Relaxed structures: Sc4Sb2PSe

In Sc4Sb2PSe, every Se atom was replaced by S or Te. Each began in the structure of Sc4Sb2PSe, and the atoms and the lattice relaxed within its symmetry.

Sc4Sb2PSe (P4/mmm), relaxed in r2SCAN+SOC (our DFT code):
{"group": "P4/mmm", "cell": {"a": 5.652, "c": 5.658}, "sites": [["P", "1b", 0, 0, 0.5], ["Sb", "2f", 0, 0.5, 0], ["Sc", "1a", 0, 0, 0], ["Sc", "1c", 0.5, 0.5, 0], ["Sc", "2e", 0, 0.5, 0.5], ["Se", "1d", 0.5, 0.5, 0.5]]}

Sc4Sb2PSe (P4/mmm), relaxed in mBEEF (VASP):
{"group": "P4/mmm", "cell": {"a": 5.646, "c": 5.655}, "sites": [["P", "1b", 0, 0, 0.5], ["Sb", "2f", 0, 0.5, 0], ["Sc", "1a", 0, 0, 0], ["Sc", "1c", 0.5, 0.5, 0], ["Sc", "2e", 0, 0.5, 0.5], ["Se", "1d", 0.5, 0.5, 0.5]]}

Sc4Sb2PS (P4/mmm), relaxed in PBEsol (our DFT code):
{"group": "P4/mmm", "cell": {"a": 5.535, "c": 5.542}, "sites": [["P", "1b", 0, 0, 0.5], ["S", "1d", 0.5, 0.5, 0.5], ["Sb", "2f", 0, 0.5, 0], ["Sc", "1a", 0, 0, 0], ["Sc", "1c", 0.5, 0.5, 0], ["Sc", "2e", 0, 0.5, 0.5]]}

Sc4Sb2PS (P4/mmm), relaxed in r2SCAN+SOC (our DFT code):
{"group": "P4/mmm", "cell": {"a": 5.605, "c": 5.612}, "sites": [["P", "1b", 0, 0, 0.5], ["S", "1d", 0.5, 0.5, 0.5], ["Sb", "2f", 0, 0.5, 0], ["Sc", "1a", 0, 0, 0], ["Sc", "1c", 0.5, 0.5, 0], ["Sc", "2e", 0, 0.5, 0.5]]}

Sc4Sb2PS (P4/mmm), relaxed in mBEEF (VASP):
{"group": "P4/mmm", "cell": {"a": 5.596, "c": 5.608}, "sites": [["P", "1b", 0, 0, 0.5], ["S", "1d", 0.5, 0.5, 0.5], ["Sb", "2f", 0, 0.5, 0], ["Sc", "1a", 0, 0, 0], ["Sc", "1c", 0.5, 0.5, 0], ["Sc", "2e", 0, 0.5, 0.5]]}

Sc4Sb2PS (P4/mmm), relaxed in HSE06 (our DFT code):
{"group": "P4/mmm", "cell": {"a": 5.59, "c": 5.598}, "sites": [["P", "1b", 0, 0, 0.5], ["S", "1d", 0.5, 0.5, 0.5], ["Sb", "2f", 0, 0.5, 0], ["Sc", "1a", 0, 0, 0], ["Sc", "1c", 0.5, 0.5, 0], ["Sc", "2e", 0, 0.5, 0.5]]}

Sc4Sb2PTe (P4/mmm), relaxed in PBEsol (our DFT code):
{"group": "P4/mmm", "cell": {"a": 5.676, "c": 5.681}, "sites": [["P", "1b", 0, 0, 0.5], ["Sb", "2f", 0, 0.5, 0], ["Sc", "1a", 0, 0, 0], ["Sc", "1c", 0.5, 0.5, 0], ["Sc", "2e", 0, 0.5, 0.5], ["Te", "1d", 0.5, 0.5, 0.5]]}

Sc4Sb2PTe (P4/mmm), relaxed in r2SCAN+SOC (our DFT code):
{"group": "P4/mmm", "cell": {"a": 5.75, "c": 5.754}, "sites": [["P", "1b", 0, 0, 0.5], ["Sb", "2f", 0, 0.5, 0], ["Sc", "1a", 0, 0, 0], ["Sc", "1c", 0.5, 0.5, 0], ["Sc", "2e", 0, 0.5, 0.5], ["Te", "1d", 0.5, 0.5, 0.5]]}

Sc4Sb2PTe (P4/mmm), relaxed in mBEEF (VASP):
{"group": "P4/mmm", "cell": {"a": 5.754, "c": 5.758}, "sites": [["P", "1b", 0, 0, 0.5], ["Sb", "2f", 0, 0.5, 0], ["Sc", "1a", 0, 0, 0], ["Sc", "1c", 0.5, 0.5, 0], ["Sc", "2e", 0, 0.5, 0.5], ["Te", "1d", 0.5, 0.5, 0.5]]}

Sc4Sb2PTe (P4/mmm), relaxed in HSE06 (our DFT code):
{"group": "P4/mmm", "cell": {"a": 5.731, "c": 5.736}, "sites": [["P", "1b", 0, 0, 0.5], ["Sb", "2f", 0, 0.5, 0], ["Sc", "1a", 0, 0, 0], ["Sc", "1c", 0.5, 0.5, 0], ["Sc", "2e", 0, 0.5, 0.5], ["Te", "1d", 0.5, 0.5, 0.5]]}

Sc4Sb2PS (P4/mmm), held on the lattice of Sc4Sb2PSe, relaxed in r2SCAN (our DFT code):
{"group": "P4/mmm", "cell": {"a": 5.653, "c": 5.659}, "sites": [["P", "1b", 0, 0, 0.5], ["S", "1d", 0.5, 0.5, 0.5], ["Sb", "2f", 0, 0.5, 0], ["Sc", "1a", 0, 0, 0], ["Sc", "1c", 0.5, 0.5, 0], ["Sc", "2e", 0, 0.5, 0.5]]}

Sc4Sb2PS (P4/mmm), held on the lattice of Sc4Sb2PSe, relaxed in PBEsol (our DFT code):
{"group": "P4/mmm", "cell": {"a": 5.582, "c": 5.587}, "sites": [["P", "1b", 0, 0, 0.5], ["S", "1d", 0.5, 0.5, 0.5], ["Sb", "2f", 0, 0.5, 0], ["Sc", "1a", 0, 0, 0], ["Sc", "1c", 0.5, 0.5, 0], ["Sc", "2e", 0, 0.5, 0.5]]}

Sc4Sb2PS (P4/mmm), held on the lattice of Sc4Sb2PSe, relaxed in r2SCAN+SOC (our DFT code):
{"group": "P4/mmm", "cell": {"a": 5.652, "c": 5.658}, "sites": [["P", "1b", 0, 0, 0.5], ["S", "1d", 0.5, 0.5, 0.5], ["Sb", "2f", 0, 0.5, 0], ["Sc", "1a", 0, 0, 0], ["Sc", "1c", 0.5, 0.5, 0], ["Sc", "2e", 0, 0.5, 0.5]]}

Sc4Sb2PS (P4/mmm), held on the lattice of Sc4Sb2PSe, relaxed in mBEEF (VASP):
{"group": "P4/mmm", "cell": {"a": 5.646, "c": 5.655}, "sites": [["P", "1b", 0, 0, 0.5], ["S", "1d", 0.5, 0.5, 0.5], ["Sb", "2f", 0, 0.5, 0], ["Sc", "1a", 0, 0, 0], ["Sc", "1c", 0.5, 0.5, 0], ["Sc", "2e", 0, 0.5, 0.5]]}

Sc4Sb2PS (P4/mmm), held on the lattice of Sc4Sb2PSe, relaxed in HSE06 (our DFT code):
{"group": "P4/mmm", "cell": {"a": 5.636, "c": 5.643}, "sites": [["P", "1b", 0, 0, 0.5], ["S", "1d", 0.5, 0.5, 0.5], ["Sb", "2f", 0, 0.5, 0], ["Sc", "1a", 0, 0, 0], ["Sc", "1c", 0.5, 0.5, 0], ["Sc", "2e", 0, 0.5, 0.5]]}
